Relaxed structures: In4NP2As

In In4NP2As at 8 GPa, every In atom was replaced by Al or Ga. Each began in the structure of In4NP2As, and the atoms and the lattice relaxed at 8 GPa within its symmetry.

In4NP2As (Amm2), at 8 GPa, relaxed in PBEsol (VASP):
{"group": "Amm2", "cell": {"a": 3.869, "b": 7.892, "c": 11.127}, "sites": [["As", "2b", 0.5, 0, 0.371], ["In", "2a", 0, 0, 0.5117], ["In", "2a", 0, 0, 0.9747], ["In", "4e", 0.5, 0.2217, 0.7593], ["N", "2b", 0.5, 0, 0.8738], ["P", "4d", 0, 0.239, 0.125]]}

Al4NP2As (Amm2), at 8 GPa, relaxed in PBEsol (VASP):
{"group": "Amm2", "cell": {"a": 3.57, "b": 7.324, "c": 10.228}, "sites": [["Al", "2a", 0, 0, 0.5098], ["Al", "2a", 0, 0, 0.9719], ["Al", "4e", 0.5, 0.2125, 0.7628], ["As", "2b", 0.5, 0, 0.3662], ["N", "2b", 0.5, 0, 0.874], ["P", "4d", 0, 0.2407, 0.1261]]}

Ga4NP2As (Amm2), at 8 GPa, relaxed in PBEsol (VASP):
{"group": "Amm2", "cell": {"a": 3.608, "b": 7.331, "c": 10.278}, "sites": [["As", "2b", 0.5, 0, 0.3689], ["Ga", "2a", 0, 0, 0.5076], ["Ga", "2a", 0, 0, 0.9778], ["Ga", "4e", 0.5, 0.2175, 0.7599], ["N", "2b", 0.5, 0, 0.8745], ["P", "4d", 0, 0.246, 0.1257]]}
